Computed properties of NbW3Ti2C6 (C2/m)

The starting structure is that of WTiC2 (R-3m), with 1/3 of the Ti replaced by Nb in one ordered arrangement.

Method
Quantum ESPRESSO relaxed the cell in PBEsol, with GBRV 1.5 ultrasoft PBEsol pseudopotentials, cutoffs of 50 Ry for the orbitals and 400 Ry for the density, and Gaussian smearing of 0.1 eV. A copy was also relaxed with the machine-learned potential PET-OMAD-S.

Computing times, on virtual CPUs of a shared server
Method | k-points | One run
PBEsol (Quantum ESPRESSO) | 7×7×6 | 2.9 min on 8 CPUs
PET-OMAD-S | n/a | under 1 s on 1 CPU
One run is the wall time to compute the 12-atom cell from scratch, at fixed geometry with those k-points, plus any analysis of its bands, orbitals and charges, which differs between methods.

The density of states is a broadened average over interpolated bands, and can be 20% or more from the value at the Fermi level itself. The formation energy's elemental references include diamond-cubic C.

Structure
Monoclinic, C2/m (No. 12), with a = 5.311 Å, b = 9.197 Å, c = 5.322 Å, β = 109.5°
C 4i (0.246, 0, 0.751), 8j (0.248, 0.169, 0.250)
Ti 4h (0, 0.166, 1/2)
Nb 2d (0, 1/2, 1/2)
W 2a (0, 0, 0), 4g (0, 0.333, 0)

Properties
Method | Formation energy (eV/atom) | Volume per atom (Å³) | Density of states within 0.4 eV of E_F (states/eV per atom) | Highest phonon at Γ (cm⁻¹)
PBEsol | −0.432 | 10.21 | 0.36 | n/a
PET-OMAD-S | −0.421 | 10.24 | n/a | 705

It has no band gap in PBEsol, and the states at the Fermi level are mainly W d and Ti d.

Stability
At 0 K, PBEsol in the program VASP finds no imaginary vibration at the zone centre, though PET-OMAD-S finds it unstable, with imaginary vibration at the zone centre (down to 86i cm⁻¹).